Relaxed structures: AuSn4

In AuSn4, every Au atom was replaced by Cu or Pd. Each began in the structure of AuSn4, and the atoms and the lattice relaxed within its symmetry.

CuSn4 (Ccce), relaxed in PBE (GPAW):
{"group": "Ccce", "origin": 2, "cell": {"a": 6.451, "b": 11.896, "c": 6.386}, "sites": [["Cu", "4b", 0, 0.25, 0.75], ["Sn", "16i", 0.1737, 0.1227, 0.0731]]}

PdSn4 (Ccce), held on the lattice of AuSn4, relaxed in PBE (GPAW):
{"group": "Ccce", "origin": 2, "cell": {"a": 6.67, "b": 11.966, "c": 6.552}, "sites": [["Pd", "4b", 0, 0.25, 0.75], ["Sn", "16i", 0.1735, 0.1261, 0.0808]]}
